Crystal record: K2PdPbO4 (I-4m2)

K2PdPbO4 was derived from Ag2PdSnO4 (I-4m2; itself made from LiNiO2 by substitution) by replacing Sn by Pb, then replacing Ag by K.

Method
Structure relaxed by PBEsol in the program VASP. Relaxed separately: the machine-learned potential SevenNet-0.

Computing times, on virtual CPUs of a shared server
Method | k-points | One run
PBEsol (VASP) | 11×11×11 | 2.9 min on 8 CPUs
LAK (VASP) | 11×11×11 | 16 min on 4 CPUs
SevenNet-0 | n/a | under 1 s on 1 CPU
One run is the wall time to compute the 8-atom cell from scratch, at fixed geometry with those k-points, plus any analysis of its bands, orbitals and charges, which differs between methods.

A machine-learned potential finds that this structure, once disturbed, distorts and gains at least 185 meV per atom. The density of states is a broadened average over interpolated bands, and can be 20% or more from the value at the Fermi level itself.

Properties
Method | Formation energy (eV/atom) | Volume per atom (Å³) | Density of states at E_F (states/eV per atom) | Highest phonon at Γ (cm⁻¹)
PBEsol | −0.914 | 14.82 | 0.24 | n/a
SevenNet-0 | −0.891 | 15.98 | n/a | 511

It has no band gap in PBEsol, and the states at the Fermi level are mainly O p and Pd d.

Stability
At 0 K, local-orbital PBE in the program SIESTA finds it unstable, with imaginary vibration at the zone centre (down to 172i cm⁻¹).

Structure
{"space_group": "I-4m2 (No. 119)", "abc_angstrom": [4.962, 4.962, 9.629], "angles": [90, 90, 90], "sites": [["O", "4e", 0, 0, 0.2205], ["O", "4f", 0, 0.5, 0.0423], ["Pd", "2c", 0, 0.5, 0.25], ["K", "2d", 0.5, 0, 0.25], ["K", "2b", 0, 0, 0.5], ["Pb", "2a", 0, 0, 0]]}